Relaxed structures: AuIn

In AuIn, every Au atom was replaced by Cu, Pd or Ag. Each began in the structure of AuIn, and the atoms and the lattice relaxed within its symmetry.

AuIn (R-3m), unstable to distortion according to a learned potential, relaxed in PBEsol (our DFT code):
{"group": "R-3m", "cell": {"a": 3.603, "c": 11.483}, "sites": [["Au", "3b", 0, 0, 0.5], ["In", "3a", 0, 0, 0]]}

AuIn (R-3m), unstable to distortion according to a learned potential, relaxed in r2SCAN+rVV10 (our DFT code) (doubtful: it relaxed to a cell whose proportions differ from the given one's by over 8%):
{"group": "R-3m", "cell": {"a": 3.787, "c": 10.716}, "sites": [["Au", "3b", 0, 0, 0.5], ["In", "3a", 0, 0, 0]]}

AuIn (R-3m), unstable to distortion according to a learned potential, relaxed in PBE (SIESTA) (doubtful: it relaxed to a cell whose proportions differ from the given one's by over 8%):
{"group": "R-3m", "cell": {"a": 3.534, "c": 12.376}, "sites": [["Au", "3b", 0, 0, 0.5], ["In", "3a", 0, 0, 0]]}

CuIn (R-3m), unstable to distortion according to a learned potential, relaxed in PBEsol (our DFT code):
{"group": "R-3m", "cell": {"a": 3.093, "c": 12.559}, "sites": [["Cu", "3b", 0, 0, 0.5], ["In", "3a", 0, 0, 0]]}

CuIn (R-3m), unstable to distortion according to a learned potential, relaxed in r2SCAN+rVV10 (our DFT code):
{"group": "R-3m", "cell": {"a": 3.093, "c": 12.612}, "sites": [["Cu", "3b", 0, 0, 0.5], ["In", "3a", 0, 0, 0]]}

CuIn (R-3m), unstable to distortion according to a learned potential, relaxed in PBE (SIESTA):
{"group": "R-3m", "cell": {"a": 3.151, "c": 12.891}, "sites": [["Cu", "3b", 0, 0, 0.5], ["In", "3a", 0, 0, 0]]}

PdIn (R-3m), relaxed in PBEsol (our DFT code):
{"group": "R-3m", "cell": {"a": 3.111, "c": 12.695}, "sites": [["In", "3a", 0, 0, 0], ["Pd", "3b", 0, 0, 0.5]]}

PdIn (R-3m), relaxed in r2SCAN+rVV10 (our DFT code):
{"group": "R-3m", "cell": {"a": 3.123, "c": 12.7}, "sites": [["In", "3a", 0, 0, 0], ["Pd", "3b", 0, 0, 0.5]]}

PdIn (R-3m), relaxed in PBE (SIESTA):
{"group": "R-3m", "cell": {"a": 3.185, "c": 12.961}, "sites": [["In", "3a", 0, 0, 0], ["Pd", "3b", 0, 0, 0.5]]}

AgIn (R-3m), unstable to distortion according to a learned potential, relaxed in PBEsol (our DFT code):
{"group": "R-3m", "cell": {"a": 3.168, "c": 13.818}, "sites": [["Ag", "3b", 0, 0, 0.5], ["In", "3a", 0, 0, 0]]}

AgIn (R-3m), unstable to distortion according to a learned potential, relaxed in r2SCAN+rVV10 (our DFT code):
{"group": "R-3m", "cell": {"a": 3.175, "c": 13.919}, "sites": [["Ag", "3b", 0, 0, 0.5], ["In", "3a", 0, 0, 0]]}

CuIn (R-3m), held on the lattice of AuIn, relaxed in PBEsol (our DFT code):
{"group": "R-3m", "cell": {"a": 3.604, "c": 11.486}, "sites": [["Cu", "3b", 0, 0, 0.5], ["In", "3a", 0, 0, 0]]}

CuIn (R-3m), held on the lattice of AuIn, relaxed in r2SCAN+rVV10 (our DFT code) (doubtful: it relaxed to a cell whose proportions differ from the given one's by over 8%):
{"group": "R-3m", "cell": {"a": 3.786, "c": 10.72}, "sites": [["Cu", "3b", 0, 0, 0.5], ["In", "3a", 0, 0, 0]]}

CuIn (R-3m), held on the lattice of AuIn, relaxed in PBE (SIESTA) (doubtful: it relaxed to a cell whose proportions differ from the given one's by over 8%):
{"group": "R-3m", "cell": {"a": 3.533, "c": 12.376}, "sites": [["Cu", "3b", 0, 0, 0.5], ["In", "3a", 0, 0, 0]]}
